Computed properties of Mg4ScRh5 (P4/mmm)

The starting structure is a calculated one from the Alexandria database (agm003647348).

Our DFT code relaxed the cell in r2SCAN, with our DFT code's soft PAW datasets, plane waves to 500 eV, Gaussian smearing of 0.1 eV. That geometry also served for the hybrid HSE06 (our DFT code). A copy was also relaxed with PBEsol (our DFT code) and the machine-learned potential SevenNet-0.

Computing times, on virtual CPUs of a shared AMD EPYC server
Method | k-points | One run
r2SCAN (our DFT code) | 11×11×2 | 52 s on 1 CPU
r2SCAN (VASP) | 11×11×2 | not given
PBEsol (our DFT code) | 11×11×2 | 27 s on 1 CPU
r2SCAN+SOC (our DFT code) | 11×11×2 | 58 s on 2 CPUs
rMS-RPBEl (VASP) | 11×11×2 | not given
HSE06 (our DFT code) | 10×10×2 | 54 s on 6 CPUs
SevenNet-0 | n/a | under 1 s on 1 CPU
One run is the wall time to compute the 10-atom cell from scratch, at fixed geometry with those k-points, plus any analysis of its bands, orbitals and charges, which differs between methods.

HSE06 tends to make a metal's bands too wide and its moments too large, so a GGA is often nearer to measurement. The density of states is a broadened average over interpolated bands, and can be 20% or more from the value at the Fermi level itself.

Tetragonal, P4/mmm (No. 123), with a = 3.126 Å, c = 15.467 Å
Mg 2g (0, 0, 0.2057), 2g (0, 0, 0.4012)
Sc 1a (0, 0, 0)
Rh 1d (1/2, 1/2, 1/2), 2h (1/2, 1/2, 0.1020), 2h (1/2, 1/2, 0.3017)

At 0 K, PBEsol finds no imaginary vibration at the zone centre.

Property | Method and value
Formation energy (eV/atom) | r2SCAN gives −0.615, PBEsol gives −0.531, SevenNet-0 gives −0.613
Volume per atom (Å³) | r2SCAN gives 15.11, PBEsol gives 14.94, SevenNet-0 gives 15.68
Bulk modulus (GPa) | PBEsol gives 132, SevenNet-0 gives 122
Density of states at E_F (states/eV per atom) | r2SCAN gives 0.49, HSE06 gives 0.36, PBEsol gives 0.57
Shear modulus (GPa) | PBEsol gives 65, SevenNet-0 gives 47
Debye temperature from elasticity (K) | PBEsol gives 403, SevenNet-0 gives 347
Highest phonon at Γ (cm⁻¹) | PBEsol gives 331, SevenNet-0 gives 321

It has no band gap in r2SCAN, and the states at the Fermi level are mainly Rh d. It has none in HSE06 either. With 14×14×3 k-points in place of 11×11×2, r2SCAN gives a density of states at E_F of 0.45 states/eV per atom.